Relaxed structures: TaWS4

In TaWS4, one Ta atom in 4 was replaced by V, Nb or In. All runs used one cell of 24 atoms, in which the atoms and the lattice relaxed.

In substituting for Ta in TaWS4 (P-6m2), 1 in 4, relaxed in PBE+D3(BJ) (GPAW):
{"group": "P-6m2", "cell": {"a": 6.514, "c": 12.065}, "sites": [["In", "1b", 0, 0, 0.5], ["S", "2g", 0, 0, 0.1275], ["S", "2h", "1/3", "2/3", 0.3724], ["S", "6n", 0.0003, 0.5002, 0.1274], ["S", "6n", 0.3481, 0.1741, 0.3626], ["Ta", "3k", 0.5068, 0.0137, 0.5], ["W", "1c", "1/3", "2/3", 0], ["W", "3j", 0.3334, 0.1667, 0]]}
